Relaxed structures: InGeS3

Sheets with different numbers of (001) layers were taken from layered InGeS3, stacked as in the bulk. Indices refer to the conventional cell of the ordered crystal (C2/m). Each sheet stands free in vacuum, and its atoms and in-plane lattice relaxed.

InGeS3 (C2/m), relaxed in r2SCAN+D3(BJ)-ATM:
{"group": "C2/m", "cell": {"a": 12.359, "b": 3.63, "c": 10.171, "beta": 90.82}, "sites": [["Ge", "4i", 0.1006, 0.5, 0.7971], ["In", "4i", 0.0955, 0, 0.4295], ["S", "4i", 0.0766, 0.5, 0.2436], ["S", "4i", 0.1457, 0, 0.9199], ["S", "4i", 0.1904, 0.5, 0.6091]]}

A sheet of InGeS3 (C2/m), 1 layer, relaxed in r2SCAN+D3(BJ):
10
Lattice="6.3815 0.0298 0 -1.0407 3.4631 0 0 0 21.7995" pbc="T T F"
S 3.671 2.991 6.589
Ge 4.699 1.412 7.847
S 0.409 2.011 8.261
S 3.65 1.097 9.776
In 1.14 0.343 10.148
In 4.244 3.163 11.651
S 1.735 2.409 12.023
S 4.976 1.495 13.538
Ge 0.685 2.094 13.952
S 1.714 0.515 15.211

A sheet of InGeS3 (C2/m), 1 layer, relaxed in rVV10:
10
Lattice="6.3511 -0.0146 0 -1.0602 3.5278 0 0 0 21.7995" pbc="T T F"
S 3.425 2.952 6.406
Ge 4.456 1.339 7.7
S 0.255 2 8.092
S 3.547 1.066 9.725
In 1.055 0.317 9.97
In 4.279 3.209 11.829
S 1.787 2.46 12.074
S 5.08 1.527 13.707
Ge 0.878 2.187 14.099
S 1.91 0.574 15.393

A sheet of InGeS3 (C2/m), 1 layer, relaxed in r2SCAN+D3(BJ)-ATM:
10
Lattice="6.3945 0.0322 0 -1.0415 3.4658 0 0 0 21.7995" pbc="T T F"
S 3.687 2.998 6.594
Ge 4.717 1.417 7.852
S 0.413 2.014 8.266
S 3.66 1.1 9.778
In 1.145 0.344 10.154
In 4.252 3.167 11.646
S 1.737 2.411 12.021
S 4.984 1.498 13.533
Ge 0.68 2.094 13.947
S 1.709 0.514 15.206

A sheet of InGeS3 (C2/m), 2 layers, relaxed in r2SCAN+D3(BJ):
20
Lattice="6.4053 0.0342 0 -1.0422 3.4682 0 0 0 32.0089" pbc="T T F"
S 3.772 3.024 6.625
Ge 4.802 1.443 7.883
S 0.486 2.037 8.3
S 3.733 1.122 9.803
In 1.211 0.364 10.188
In 4.318 3.188 11.658
S 1.796 2.431 12.034
S 5.043 1.515 13.548
Ge 0.73 2.11 13.956
S 1.771 0.532 15.205
S 3.68 2.997 16.804
Ge 4.721 1.419 18.053
S 0.408 2.013 18.461
S 3.655 1.098 19.975
In 1.133 0.341 20.35
In 4.24 3.165 21.821
S 1.718 2.407 22.206
S 4.965 1.492 23.709
Ge 0.65 2.086 24.126
S 1.679 0.504 25.384

A sheet of InGeS3 (C2/m), 2 layers, relaxed in rVV10:
20
Lattice="6.398 -0.0079 0 -1.0642 3.5414 0 0 0 32.0089" pbc="T T F"
S 3.427 2.96 6.351
Ge 4.469 1.343 7.637
S 0.214 1.995 8.04
S 3.515 1.056 9.646
In 1.004 0.302 9.929
In 4.191 3.19 11.684
S 1.681 2.436 11.958
S 4.982 1.497 13.574
Ge 0.731 2.15 13.972
S 1.786 0.537 15.253
S 3.635 3.023 16.756
Ge 4.691 1.41 18.037
S 0.439 2.063 18.435
S 3.741 1.124 20.051
In 1.231 0.37 20.325
In 4.417 3.258 22.08
S 1.906 2.504 22.362
S 5.207 1.565 23.969
Ge 0.953 2.217 24.372
S 1.995 0.599 25.658

A sheet of InGeS3 (C2/m), 2 layers, relaxed in r2SCAN+D3(BJ)-ATM:
20
Lattice="6.4209 0.0373 0 -1.0431 3.4711 0 0 0 32.0089" pbc="T T F"
S 3.795 3.033 6.616
Ge 4.824 1.45 7.873
S 0.494 2.041 8.29
S 3.748 1.126 9.789
In 1.218 0.366 10.179
In 4.33 3.194 11.637
S 1.803 2.434 12.018
S 5.057 1.52 13.528
Ge 0.729 2.111 13.938
S 1.771 0.532 15.186
S 3.695 3.003 16.823
Ge 4.737 1.424 18.071
S 0.409 2.015 18.481
S 3.663 1.101 19.991
In 1.136 0.341 20.372
In 4.248 3.169 21.83
S 1.718 2.409 22.22
S 4.972 1.494 23.719
Ge 0.642 2.085 24.136
S 1.671 0.502 25.393
